Relaxed structures: Rb2PtS2

Biaxial strain was applied to Rb2PtS2 in the (001) plane. Positive strain is tensile. The atoms and the rest of the lattice relaxed, so that the only stress is the imposed one.

Rb2PtS2 (Immm), -3% biaxial strain in the (001) plane, relaxed in PBE (GPAW):
{"group": "Immm", "cell": {"a": 3.578, "b": 7.154, "c": 10.191}, "sites": [["Pt", "2a", 0, 0, 0], ["Rb", "4j", 0, 0.5, 0.1951], ["S", "4h", 0, 0.2834, 0.5]]}

Rb2PtS2 (Immm), -1.5% biaxial strain in the (001) plane, relaxed in PBE (GPAW):
{"group": "Immm", "cell": {"a": 3.633, "b": 7.265, "c": 10.1}, "sites": [["Pt", "2a", 0, 0, 0], ["Rb", "4j", 0, 0.5, 0.1935], ["S", "4h", 0, 0.2884, 0.5]]}

Rb2PtS2 (Immm), +1.5% biaxial strain in the (001) plane, relaxed in PBE (GPAW):
{"group": "Immm", "cell": {"a": 3.744, "b": 7.486, "c": 9.943}, "sites": [["Pt", "2a", 0, 0, 0], ["Rb", "4j", 0, 0.5, 0.1913], ["S", "4h", 0, 0.2973, 0.5]]}

Rb2PtS2 (Immm), +3% biaxial strain in the (001) plane, relaxed in PBE (GPAW):
{"group": "Immm", "cell": {"a": 3.799, "b": 7.597, "c": 9.881}, "sites": [["Pt", "2a", 0, 0, 0], ["Rb", "4j", 0, 0.5, 0.1908], ["S", "4h", 0, 0.3014, 0.5]]}

Rb2PtS2 (Immm), +3% biaxial strain in the (001) plane, other dimensions held, relaxed in PBE (GPAW):
{"group": "Immm", "cell": {"a": 3.799, "b": 7.597, "c": 10.017}, "sites": [["Pt", "2a", 0, 0, 0], ["Rb", "4j", 0, 0.5, 0.1917], ["S", "4h", 0, 0.3014, 0.5]]}
